Relaxed structures: Ca4RhAu3

Films of Ca4RhAu3 with (10-10) faces were cut to different thicknesses. Each has the bulk's composition, and bare surfaces. Indices refer to the conventional cell of the ordered crystal (R-3m). On the cubic axes of the simpler crystal in which Rh and Au aren't told apart, (10-10) is of the type {211}. The in-plane lattice was held at the bulk's, and all atoms relaxed.

Ca4RhAu3 (R-3m), relaxed in PBEsol:
{"group": "R-3m", "cell": {"a": 4.976, "c": 24.422}, "sites": [["Au", "3b", 0, 0, 0.5], ["Au", "6c", 0, 0, 0.2514], ["Ca", "6c", 0, 0, 0.1217], ["Ca", "6c", 0, 0, 0.3724], ["Rh", "3a", 0, 0, 0]]}

The (10-10) surface of Ca4RhAu3 (R-3m), 4.3 Å film, relaxed in r2SCAN:
24
Lattice="5.0273 0 0 0 24.6857 0 0 0 15.8743" pbc="T T F"
Ca 2.514 23.005 5.395
Au 2.514 2.844 6.219
Ca 2.514 17.12 6.347
Ca 0 1.338 6.408
Au 2.514 20.339 6.57
Ca 2.514 5.761 6.838
Au 2.514 14.291 6.951
Ca 2.514 10.454 7.103
Au 0 23.195 7.236
Rh 2.514 0.143 7.287
Ca 0 19.457 7.814
Au 0 4.114 7.937
Rh 0 16.457 7.937
Ca 0 13.458 8.06
Rh 2.514 8.085 8.588
Au 0 9.719 8.638
Ca 2.514 22.461 8.771
Au 2.514 18.623 8.923
Ca 2.514 2.468 9.036
Au 2.514 12.575 9.304
Ca 0 6.89 9.467
Ca 2.514 15.794 9.527
Au 2.514 5.384 9.656
Ca 2.514 9.909 10.479

The (10-10) surface of Ca4RhAu3 (R-3m), 4.3 Å film, relaxed in PBEsol:
24
Lattice="4.9757 0 0 0 24.4227 0 0 0 15.8743" pbc="T T F"
Ca 2.488 22.767 5.406
Au 2.488 2.855 6.331
Ca 2.488 16.959 6.345
Ca 0 1.35 6.41
Au 2.488 20.146 6.598
Ca 2.488 5.76 6.794
Au 2.488 14.177 6.986
Ca 2.488 10.358 7.107
Au 0 22.969 7.236
Rh 2.488 0.134 7.302
Ca 0 19.263 7.81
Au 0 4.07 7.937
Rh 0 16.282 7.937
Ca 0 13.301 8.064
Rh 2.488 8.007 8.572
Au 0 9.595 8.638
Ca 2.488 22.206 8.767
Au 2.488 18.387 8.888
Ca 2.488 2.381 9.08
Au 2.488 12.417 9.276
Au 2.488 5.286 9.543
Ca 0 6.791 9.465
Ca 2.488 15.605 9.53
Ca 2.488 9.797 10.468

The (10-10) surface of Ca4RhAu3 (R-3m), 5.7 Å film, relaxed in r2SCAN:
32
Lattice="5.0273 0 0 0 24.6857 0 0 0 17.3115" pbc="T T F"
Ca 2.514 4.856 6.331
Ca 2.514 23.323 6.382
Ca 2.514 10.509 6.501
Au 2.514 1.809 6.581
Au 2.514 13.983 6.592
Ca 2.514 16.985 6.624
Au 2.514 20.277 6.67
Rh 2.514 7.613 6.851
Ca 0 7.536 7.623
Ca 0 1.197 7.773
Ca 0 13.502 7.823
Ca 0 19.515 7.877
Au 0 22.825 8.052
Au 0 4.338 8.19
Au 0 10.489 8.237
Rh 0 16.605 8.464
Rh 2.514 24.537 8.847
Au 2.514 5.968 9.074
Au 2.514 12.119 9.121
Au 2.514 18.317 9.26
Ca 2.514 21.628 9.434
Ca 2.514 2.955 9.488
Ca 2.514 15.26 9.538
Ca 2.514 8.921 9.689
Rh 0 8.844 10.46
Au 0 20.865 10.641
Au 0 2.475 10.719
Au 0 14.648 10.73
Ca 0 24.158 10.687
Ca 0 5.948 10.811
Ca 0 17.82 10.93
Ca 0 11.601 10.981

The (10-10) surface of Ca4RhAu3 (R-3m), 5.7 Å film, relaxed in PBEsol:
32
Lattice="4.9757 0 0 0 24.4227 0 0 0 17.3115" pbc="T T F"
Ca 2.488 4.841 6.331
Ca 2.488 23.105 6.404
Ca 2.488 10.425 6.51
Au 2.488 1.833 6.615
Ca 2.488 16.832 6.63
Au 2.488 13.863 6.657
Au 2.488 20.097 6.713
Rh 2.488 7.584 6.864
Ca 0 7.441 7.658
Ca 0 1.168 7.79
Ca 0 13.347 7.853
Ca 0 19.306 7.88
Au 0 22.561 8.066
Au 0 4.296 8.198
Au 0 10.373 8.256
Rh 0 16.426 8.451
Rh 2.488 24.279 8.861
Au 2.488 5.908 9.056
Au 2.488 11.986 9.113
Au 2.488 18.143 9.245
Ca 2.488 21.398 9.432
Ca 2.488 2.935 9.458
Ca 2.488 15.114 9.522
Ca 2.488 8.841 9.653
Rh 0 8.698 10.448
Au 0 20.607 10.598
Au 0 2.419 10.654
Au 0 14.449 10.696
Ca 0 23.872 10.681
Ca 0 5.857 10.801
Ca 0 17.599 10.908
Ca 0 11.441 10.981

The (10-10) surface of Ca4RhAu3 (R-3m), 7.2 Å film, relaxed in r2SCAN:
40
Lattice="5.0273 0 0 0 24.6857 0 0 0 18.7486" pbc="T T F"
Ca 2.514 10.745 6.439
Ca 2.514 17.19 6.443
Ca 2.514 5.194 6.452
Au 2.514 14.121 6.467
Au 2.514 20.457 6.62
Ca 2.514 23.565 6.56
Au 2.514 2.023 6.669
Rh 2.514 7.947 7.036
Ca 0 13.433 7.705
Ca 0 7.433 7.882
Rh 0 16.45 7.947
Ca 0 19.413 7.875
Ca 0 1.073 7.963
Au 0 4.214 7.985
Au 0 22.698 7.987
Au 0 10.415 8.149
Ca 2.514 15.418 9.218
Rh 2.514 0 9.374
Ca 2.514 3.117 9.395
Au 2.514 6.289 9.376
Au 2.514 12.343 9.374
Au 2.514 18.397 9.373
Ca 2.514 21.568 9.354
Ca 2.514 9.267 9.53
Au 0 14.271 10.6
Au 0 1.988 10.762
Rh 0 8.236 10.802
Au 0 20.472 10.763
Ca 0 23.613 10.786
Ca 0 5.273 10.874
Ca 0 17.253 10.867
Ca 0 11.253 11.044
Rh 2.514 16.738 11.712
Au 2.514 4.229 12.128
Au 2.514 22.662 12.08
Ca 2.514 1.12 12.188
Ca 2.514 7.496 12.305
Au 2.514 10.565 12.282
Ca 2.514 13.94 12.31
Ca 2.514 19.491 12.297

The (10-10) surface of Ca4RhAu3 (R-3m), 7.2 Å film, relaxed in PBEsol:
40
Lattice="4.9757 0 0 0 24.4227 0 0 0 18.7486" pbc="T T F"
Ca 2.488 5.154 6.48
Ca 2.488 10.671 6.467
Au 2.488 13.999 6.528
Ca 2.488 17.028 6.468
Ca 2.488 23.338 6.586
Au 2.488 2.031 6.708
Au 2.488 20.269 6.662
Rh 2.488 7.908 7.071
Ca 0 13.277 7.746
Ca 0 7.322 7.922
Ca 0 19.216 7.879
Ca 0 1.057 7.978
Au 0 4.155 7.997
Rh 0 16.277 7.955
Au 0 22.436 7.992
Au 0 10.269 8.143
Ca 2.488 15.251 9.221
Rh 2.488 0 9.374
Ca 2.488 3.081 9.394
Au 2.488 6.215 9.385
Au 2.488 12.211 9.374
Au 2.488 18.208 9.363
Ca 2.488 21.341 9.355
Ca 2.488 9.172 9.527
Au 0 14.153 10.606
Au 0 1.986 10.757
Rh 0 8.146 10.794
Ca 0 17.101 10.827
Au 0 20.268 10.752
Ca 0 23.365 10.771
Ca 0 5.207 10.869
Ca 0 11.146 11.003
Rh 2.488 16.515 11.677
Au 2.488 22.391 12.041
Au 2.488 4.154 12.087
Ca 2.488 1.085 12.163
Au 2.488 10.423 12.221
Ca 2.488 7.394 12.28
Ca 2.488 13.751 12.282
Ca 2.488 19.269 12.268
